Crystal record: Rb2BaCd2Se3S (Cm)

Rb2BaCd2Se3S was built from Cs2BaCd2Se4 (C2/m) by replacing Cs by Rb, then replacing 25% of the Se by S in an ordered pattern.

HSE06: hybrid DFT (VASP), gave the structure
r2SCAN: meta-GGA DFT (VASP), relaxed for itself
PET-MAD-S 1.6: machine-learned potential, relaxed for itself

Computing times, on virtual CPUs of a shared Intel Xeon server
Method | k-points | One run
HSE06 (VASP) | 3×2×3 | 5.2 min on 8 CPUs
r2SCAN (VASP) | 6×4×6 | 3.3 min on 6 CPUs
mBJ (VASP) | 6×4×6 | 13 min on 2 CPUs
TPSSh (VASP) | 3×2×3 | 3.1 min on 12 CPUs
PET-MAD-S 1.6 | n/a | under 1 s on 1 CPU
One run is the wall time to compute the 9-atom cell from scratch, at fixed geometry with those k-points, plus any analysis of its bands, orbitals and charges, which differs between methods. Semilocal runs correct the energies, forces and stresses of HSE06 (VASP) for a coarse k-mesh, and a single run's time leaves them out.

The formation energy's elemental references include the S8 molecule. The HSE06 k-mesh is coarse, which can put its gap about 0.1 eV off.

data_Rb2BaCd2Se3S
_symmetry_space_group_name_H-M 'Cm'
_symmetry_Int_Tables_number 8
_cell_length_a 17.295
_cell_length_b 4.455
_cell_length_c 8.81
_cell_angle_alpha 90
_cell_angle_beta 114.77
_cell_angle_gamma 90
loop_
_atom_site_label
_atom_site_fract_x
_atom_site_fract_y
_atom_site_fract_z
S1 0.7859 0 0.85
Se1 0.2123 0 0.1712
Se2 0.5159 0 0.7434
Se3 0.4846 0 0.2474
Cd1 0.6703 0 0.9727
Cd2 0.3271 0 0.0297
Rb1 0.8833 0 0.4308
Rb2 0.126 0 0.564
Ba1 0.9946 0 0.9908

Band gap (eV): HSE06 gives 2.30, r2SCAN gives 1.77
Formation energy (eV/atom): HSE06 gives −1.278, r2SCAN gives −1.353, PET-MAD-S 1.6 gives −1.376
Volume per atom (Å³): HSE06 gives 34.24, r2SCAN gives 33.80, PET-MAD-S 1.6 gives 33.84
Bulk modulus (GPa): PET-MAD-S 1.6 gives 17
Harmonic-mean electron mass (m_e): r2SCAN gives 0.277

AK13 in the program VASP disagrees on the harmonic-mean electron mass, giving 0.698 m_e.

At 0 K, PET-MAD-S 1.6 finds no imaginary vibration in a supercell of 18 atoms.